Relaxed structures: Li2Ba2SbBi

Films of Li2Ba2SbBi with (11-20) faces were cut to different thicknesses. Each has the bulk's composition, and bare surfaces. The in-plane lattice was held at the bulk's, and all atoms relaxed.

Li2Ba2SbBi (P-6m2), relaxed in LDA (SIESTA):
{"group": "P-6m2", "cell": {"a": 4.887, "c": 8.833}, "sites": [["Ba", "2h", "1/3", "2/3", 0.2471], ["Bi", "1f", "2/3", "1/3", 0.5], ["Li", "1b", 0, 0, 0.5], ["Li", "1e", "2/3", "1/3", 0], ["Sb", "1a", 0, 0, 0]]}

The (11-20) surface of Li2Ba2SbBi (P-6m2), 4.9 Å film, relaxed in HSE06 (our DFT code):
12
Lattice="9.2026 0 0 0 8.5744 0 0 0 15.4621" pbc="T T F"
Li 4.601 1.913 6.415
Li 0 3.741 6.382
Ba 2.28 7.175 6.615
Ba 6.922 7.175 6.615
Bi 4.601 4.563 6.79
Sb 0 1.157 6.951
Sb 0 5.444 8.511
Bi 4.601 0.276 8.672
Ba 2.28 2.888 8.847
Ba 6.922 2.888 8.847
Li 4.601 6.2 9.047
Li 0 8.028 9.08

The (11-20) surface of Li2Ba2SbBi (P-6m2), 4.9 Å film, relaxed in PBEsol (our DFT code):
12
Lattice="8.979 0 0 0 8.5291 0 0 0 15.4621" pbc="T T F"
Li 4.49 1.879 6.384
Li 0 3.742 6.351
Ba 2.225 7.138 6.606
Ba 6.754 7.138 6.606
Bi 4.49 4.529 6.794
Sb 0 1.162 6.957
Sb 0 5.427 8.505
Bi 4.49 0.264 8.669
Ba 2.225 2.873 8.856
Ba 6.754 2.873 8.856
Li 4.49 6.144 9.078
Li 0 8.006 9.111

The (11-20) surface of Li2Ba2SbBi (P-6m2), 4.9 Å film, relaxed in r2SCAN (our DFT code):
12
Lattice="9.2331 0 0 0 8.6017 0 0 0 15.4621" pbc="T T F"
Li 4.617 1.931 6.402
Li 0 3.742 6.371
Ba 2.288 7.197 6.606
Ba 6.945 7.197 6.606
Bi 4.617 4.582 6.802
Sb 0 1.157 6.959
Sb 0 5.458 8.503
Bi 4.617 0.281 8.66
Ba 2.288 2.896 8.856
Ba 6.945 2.896 8.856
Li 4.617 6.232 9.06
Li 0 8.043 9.091

The (11-20) surface of Li2Ba2SbBi (P-6m2), 4.9 Å film, relaxed in LDA (SIESTA):
12
Lattice="8.8332 0 0 0 8.4647 0 0 0 15.4621" pbc="T T F"
Li 0 3.787 6.347
Li 4.417 1.8 6.37
Ba 2.193 7.08 6.648
Ba 6.64 7.08 6.648
Bi 4.417 4.469 6.748
Sb 0 1.178 6.892
Sb 0 5.41 8.57
Bi 4.417 0.237 8.714
Ba 2.193 2.848 8.814
Ba 6.64 2.848 8.814
Li 4.417 6.033 9.093
Li 0 8.019 9.115

The (11-20) surface of Li2Ba2SbBi (P-6m2), 7.4 Å film, relaxed in HSE06 (our DFT code):
18
Lattice="9.2026 0 0 0 8.5744 0 0 0 17.9243" pbc="T T F"
Bi 4.601 4.572 6.443
Li 4.601 1.913 6.488
Li 0 3.781 6.487
Sb 0 1.16 6.553
Ba 2.272 7.159 6.64
Ba 6.93 7.159 6.64
Bi 4.601 0.086 8.962
Ba 2.271 2.856 8.962
Ba 6.932 2.856 8.962
Sb 0 5.632 8.962
Li 4.601 5.701 8.962
Li 0 8.554 8.962
Ba 2.272 7.159 11.284
Ba 6.93 7.159 11.284
Sb 0 1.16 11.372
Li 4.601 1.913 11.437
Li 0 3.781 11.437
Bi 4.601 4.572 11.482

The (11-20) surface of Li2Ba2SbBi (P-6m2), 7.4 Å film, relaxed in PBEsol (our DFT code):
18
Lattice="8.979 0 0 0 8.5291 0 0 0 17.9243" pbc="T T F"
Li 4.49 1.865 6.457
Li 0 3.795 6.456
Bi 4.49 4.533 6.462
Sb 0 1.169 6.573
Ba 2.214 7.12 6.649
Ba 6.765 7.12 6.649
Bi 4.49 0.071 8.962
Ba 2.215 2.842 8.962
Ba 6.764 2.842 8.962
Sb 0 5.62 8.962
Li 4.49 5.68 8.962
Li 0 8.502 8.962
Ba 2.214 7.12 11.275
Ba 6.765 7.12 11.275
Sb 0 1.169 11.351
Li 4.49 1.865 11.467
Li 0 3.795 11.469
Bi 4.49 4.533 11.462

The (11-20) surface of Li2Ba2SbBi (P-6m2), 7.4 Å film, relaxed in r2SCAN (our DFT code):
18
Lattice="9.2331 0 0 0 8.6017 0 0 0 17.9243" pbc="T T F"
Bi 4.617 4.588 6.447
Li 4.617 1.923 6.46
Li 0 3.788 6.456
Sb 0 1.162 6.554
Ba 2.28 7.181 6.634
Ba 6.953 7.181 6.634
Bi 4.617 0.088 8.962
Ba 2.278 2.865 8.962
Ba 6.956 2.865 8.962
Sb 0 5.65 8.962
Li 4.617 5.728 8.962
Li 0 8.575 8.962
Ba 2.28 7.181 11.291
Ba 6.953 7.181 11.291
Sb 0 1.162 11.37
Li 4.617 1.923 11.464
Li 0 3.788 11.468
Bi 4.617 4.588 11.477

The (11-20) surface of Li2Ba2SbBi (P-6m2), 7.4 Å film, relaxed in LDA (SIESTA):
18
Lattice="8.8332 0 0 0 8.4647 0 0 0 17.9243" pbc="T T F"
Li 4.417 1.801 6.434
Li 0 3.817 6.441
Bi 4.417 4.482 6.466
Sb 0 1.177 6.568
Ba 2.179 7.065 6.668
Ba 6.655 7.065 6.668
Li 0 0.001 8.962
Bi 4.417 0.057 8.962
Ba 2.185 2.821 8.962
Ba 6.648 2.821 8.962
Sb 0 5.59 8.962
Li 4.417 5.615 8.962
Ba 2.179 7.065 11.256
Ba 6.655 7.065 11.256
Sb 0 1.177 11.357
Li 4.417 1.801 11.491
Li 0 3.817 11.483
Bi 4.417 4.482 11.458

The (11-20) surface of Li2Ba2SbBi (P-6m2), 9.8 Å film, relaxed in HSE06 (our DFT code):
24
Lattice="9.2026 0 0 0 8.5744 0 0 0 20.3864" pbc="T T F"
Li 4.601 1.852 6.454
Li 0 3.838 6.487
Bi 4.601 4.526 6.564
Ba 2.268 7.159 6.627
Ba 6.935 7.159 6.627
Sb 0 1.201 6.696
Bi 4.601 0.07 8.81
Sb 0 5.644 8.798
Ba 2.282 2.859 8.889
Ba 6.92 2.859 8.889
Li 4.601 5.766 9.048
Li 0 8.514 9.095
Li 4.601 1.478 11.338
Li 0 4.227 11.291
Ba 2.282 7.146 11.498
Ba 6.92 7.146 11.498
Sb 0 1.356 11.588
Bi 4.601 4.357 11.577
Sb 0 5.489 13.69
Bi 4.601 0.238 13.822
Ba 2.268 2.872 13.76
Ba 6.935 2.872 13.76
Li 4.601 6.139 13.932
Li 0 8.125 13.9

The (11-20) surface of Li2Ba2SbBi (P-6m2), 9.8 Å film, relaxed in PBEsol (our DFT code):
24
Lattice="8.979 0 0 0 8.5291 0 0 0 20.3864" pbc="T T F"
Li 4.49 1.814 6.436
Li 0 3.844 6.469
Bi 4.49 4.493 6.583
Ba 2.21 7.12 6.642
Ba 6.769 7.12 6.642
Sb 0 1.204 6.715
Bi 4.49 0.058 8.824
Sb 0 5.627 8.816
Ba 2.226 2.845 8.895
Ba 6.753 2.845 8.895
Li 4.49 5.731 9.06
Li 0 8.473 9.107
Li 4.49 1.467 11.326
Li 0 4.209 11.28
Ba 2.226 7.11 11.492
Ba 6.753 7.11 11.492
Sb 0 1.363 11.571
Bi 4.49 4.322 11.563
Ba 2.21 2.855 13.745
Ba 6.769 2.855 13.745
Sb 0 5.469 13.671
Bi 4.49 0.229 13.804
Li 0 8.108 13.918
Li 4.49 6.078 13.95

The (11-20) surface of Li2Ba2SbBi (P-6m2), 9.8 Å film, relaxed in r2SCAN (our DFT code):
24
Lattice="9.2331 0 0 0 8.6017 0 0 0 20.3864" pbc="T T F"
Li 4.617 1.862 6.431
Li 0 3.847 6.465
Bi 4.617 4.541 6.564
Ba 2.276 7.181 6.616
Ba 6.957 7.181 6.616
Sb 0 1.205 6.691
Bi 4.617 0.071 8.805
Sb 0 5.661 8.796
Ba 2.29 2.868 8.884
Ba 6.943 2.868 8.884
Li 4.617 5.787 9.048
Li 0 8.539 9.093
Li 4.617 1.486 11.339
Li 0 4.238 11.294
Ba 2.29 7.169 11.503
Ba 6.943 7.169 11.503
Sb 0 1.36 11.591
Bi 4.617 4.372 11.581
Sb 0 5.506 13.695
Bi 4.617 0.24 13.823
Ba 2.276 2.88 13.77
Ba 6.957 2.88 13.77
Li 0 8.147 13.922
Li 4.617 6.163 13.955

The (11-20) surface of Li2Ba2SbBi (P-6m2), 9.8 Å film, relaxed in LDA (SIESTA):
24
Lattice="8.8332 0 0 0 8.4647 0 0 0 20.3864" pbc="T T F"
Li 4.417 1.766 6.438
Li 0 3.85 6.469
Bi 4.417 4.451 6.595
Sb 0 1.202 6.715
Ba 2.176 7.064 6.684
Ba 6.657 7.064 6.684
Bi 4.417 0.048 8.848
Sb 0 5.596 8.843
Ba 2.192 2.824 8.9
Ba 6.641 2.824 8.9
Li 4.417 5.674 9.063
Li 0 8.424 9.105
Li 4.417 1.442 11.323
Li 0 4.192 11.281
Sb 0 1.364 11.543
Bi 4.417 4.28 11.538
Ba 2.192 7.057 11.487
Ba 6.641 7.057 11.487
Ba 2.176 2.832 13.703
Ba 6.657 2.832 13.703
Sb 0 5.435 13.671
Bi 4.417 0.219 13.792
Li 4.417 5.998 13.948
Li 0 8.083 13.917

The (11-20) surface of Li2Ba2SbBi (P-6m2), 12.3 Å film, relaxed in HSE06 (our DFT code):
30
Lattice="9.2026 0 0 0 8.5744 0 0 0 22.8486" pbc="T T F"
Li 4.601 1.865 6.46
Li 0 3.827 6.479
Bi 4.601 4.537 6.478
Sb 0 1.192 6.613
Ba 2.269 7.159 6.624
Ba 6.934 7.159 6.624
Bi 4.601 0.048 8.871
Ba 2.276 2.858 8.897
Ba 6.927 2.858 8.897
Sb 0 5.669 8.878
Li 4.601 5.717 8.977
Li 0 8.562 9.026
Sb 0 1.392 11.424
Li 4.601 1.507 11.424
Li 0 4.204 11.424
Bi 4.601 4.329 11.424
Ba 2.276 7.141 11.424
Ba 6.927 7.141 11.424
Li 0 8.562 13.822
Li 4.601 5.717 13.872
Bi 4.601 0.048 13.977
Ba 2.276 2.858 13.951
Ba 6.927 2.858 13.951
Sb 0 5.669 13.971
Sb 0 1.192 16.236
Ba 2.269 7.159 16.224
Ba 6.934 7.159 16.224
Li 4.601 1.865 16.389
Li 0 3.827 16.369
Bi 4.601 4.537 16.371

The (11-20) surface of Li2Ba2SbBi (P-6m2), 12.3 Å film, relaxed in PBEsol (our DFT code):
30
Lattice="8.979 0 0 0 8.5291 0 0 0 22.8486" pbc="T T F"
Li 4.49 1.825 6.444
Li 0 3.832 6.461
Bi 4.49 4.504 6.51
Sb 0 1.194 6.644
Ba 2.21 7.12 6.648
Ba 6.769 7.12 6.648
Bi 4.49 0.04 8.886
Ba 2.22 2.844 8.909
Ba 6.759 2.844 8.909
Sb 0 5.649 8.896
Li 4.49 5.691 8.999
Li 0 8.514 9.048
Sb 0 1.395 11.424
Li 4.49 1.487 11.424
Li 0 4.194 11.424
Bi 4.49 4.298 11.424
Ba 2.219 7.104 11.424
Ba 6.76 7.104 11.424
Li 4.49 5.691 13.85
Li 0 8.514 13.801
Ba 2.22 2.844 13.94
Ba 6.759 2.844 13.94
Bi 4.49 0.04 13.962
Sb 0 5.649 13.953
Sb 0 1.194 16.204
Ba 2.21 7.12 16.2
Ba 6.769 7.12 16.2
Bi 4.49 4.504 16.339
Li 4.49 1.825 16.404
Li 0 3.832 16.388

The (11-20) surface of Li2Ba2SbBi (P-6m2), 12.3 Å film, relaxed in r2SCAN (our DFT code):
30
Lattice="9.2331 0 0 0 8.6017 0 0 0 22.8486" pbc="T T F"
Li 4.617 1.874 6.428
Li 0 3.834 6.446
Bi 4.617 4.552 6.474
Sb 0 1.195 6.605
Ba 2.277 7.181 6.61
Ba 6.957 7.181 6.61
Bi 4.617 0.049 8.863
Ba 2.284 2.867 8.888
Ba 6.949 2.867 8.888
Sb 0 5.686 8.871
Li 4.617 5.739 8.973
Li 0 8.587 9.021
Sb 0 1.396 11.424
Li 4.617 1.513 11.424
Li 0 4.216 11.424
Bi 4.617 4.343 11.424
Ba 2.284 7.164 11.424
Ba 6.949 7.164 11.424
Li 0 8.587 13.827
Li 4.617 5.739 13.875
Bi 4.617 0.049 13.985
Ba 2.284 2.867 13.961
Ba 6.949 2.867 13.961
Sb 0 5.686 13.977
Sb 0 1.195 16.244
Ba 2.277 7.181 16.238
Ba 6.957 7.181 16.238
Li 4.617 1.874 16.421
Li 0 3.834 16.403
Bi 4.617 4.552 16.374

The (11-20) surface of Li2Ba2SbBi (P-6m2), 12.3 Å film, relaxed in LDA (SIESTA):
30
Lattice="8.8332 0 0 0 8.4647 0 0 0 22.8486" pbc="T T F"
Li 4.417 1.779 6.45
Li 0 3.835 6.465
Bi 4.417 4.464 6.534
Sb 0 1.189 6.658
Ba 2.176 7.063 6.702
Ba 6.657 7.063 6.702
Bi 4.417 0.032 8.915
Ba 2.187 2.824 8.92
Ba 6.647 2.824 8.92
Sb 0 5.615 8.925
Li 4.417 5.633 9.017
Li 0 0.002 9.062
Sb 0 1.389 11.424
Li 4.417 1.476 11.424
Li 0 4.164 11.424
Bi 4.417 4.262 11.424
Ba 2.184 7.053 11.424
Ba 6.649 7.053 11.424
Li 0 0.002 13.787
Li 4.417 5.633 13.831
Bi 4.417 0.032 13.933
Ba 2.187 2.824 13.928
Ba 6.647 2.824 13.928
Sb 0 5.615 13.924
Ba 2.176 7.063 16.146
Ba 6.657 7.063 16.146
Sb 0 1.189 16.191
Bi 4.417 4.464 16.314
Li 4.417 1.779 16.398
Li 0 3.835 16.383
